Relaxed structures: Ni2B

In Ni2B, every B atom was replaced by Al, P or In. Each began in the structure of Ni2B, and the atoms and the lattice relaxed within its symmetry.

Ni2Al (I4/mcm), unstable to distortion according to a learned potential, relaxed in r2SCAN (VASP):
{"group": "I4/mcm", "cell": {"a": 5.352, "c": 4.987}, "sites": [["Al", "4a", 0, 0, 0.25], ["Ni", "8h", 0.1538, 0.3462, 0.5]]}

Ni2Al (I4/mcm), unstable to distortion according to a learned potential, relaxed in PBEsol (VASP):
{"group": "I4/mcm", "cell": {"a": 5.342, "c": 4.995}, "sites": [["Al", "4a", 0, 0, 0.25], ["Ni", "8h", 0.1539, 0.3461, 0.5]]}

Ni2Al (I4/mcm), unstable to distortion according to a learned potential, relaxed in BEEF-vdW (VASP):
{"group": "I4/mcm", "cell": {"a": 5.439, "c": 5.066}, "sites": [["Al", "4a", 0, 0, 0.25], ["Ni", "8h", 0.1548, 0.3452, 0.5]]}

Ni2P (I4/mcm), unstable to distortion according to a learned potential, relaxed in r2SCAN (VASP) (doubtful):
{"group": "I4/mcm", "cell": {"a": 5.036, "c": 5.448}, "sites": [["Ni", "8h", 0.1937, 0.3063, 0.5], ["P", "4a", 0, 0, 0.25]]}

Ni2P (I4/mcm), unstable to distortion according to a learned potential, relaxed in PBEsol (VASP):
{"group": "I4/mcm", "cell": {"a": 5.073, "c": 5.216}, "sites": [["Ni", "8h", 0.1817, 0.3183, 0.5], ["P", "4a", 0, 0, 0.25]]}

Ni2P (I4/mcm), unstable to distortion according to a learned potential, relaxed in BEEF-vdW (VASP):
{"group": "I4/mcm", "cell": {"a": 5.17, "c": 5.268}, "sites": [["Ni", "8h", 0.1829, 0.3171, 0.5], ["P", "4a", 0, 0, 0.25]]}

Ni2P (I4/mcm), held on the lattice of Ni2B, relaxed in r2SCAN (VASP):
{"group": "I4/mcm", "cell": {"a": 4.929, "c": 4.214}, "sites": [["Ni", "8h", 0.1621, 0.3379, 0.5], ["P", "4a", 0, 0, 0.25]]}

Ni2P (I4/mcm), held on the lattice of Ni2B, relaxed in PBEsol (VASP):
{"group": "I4/mcm", "cell": {"a": 4.92, "c": 4.208}, "sites": [["Ni", "8h", 0.1618, 0.3382, 0.5], ["P", "4a", 0, 0, 0.25]]}

Ni2P (I4/mcm), held on the lattice of Ni2B, relaxed in BEEF-vdW (VASP):
{"group": "I4/mcm", "cell": {"a": 4.993, "c": 4.27}, "sites": [["Ni", "8h", 0.1622, 0.3378, 0.5], ["P", "4a", 0, 0, 0.25]]}
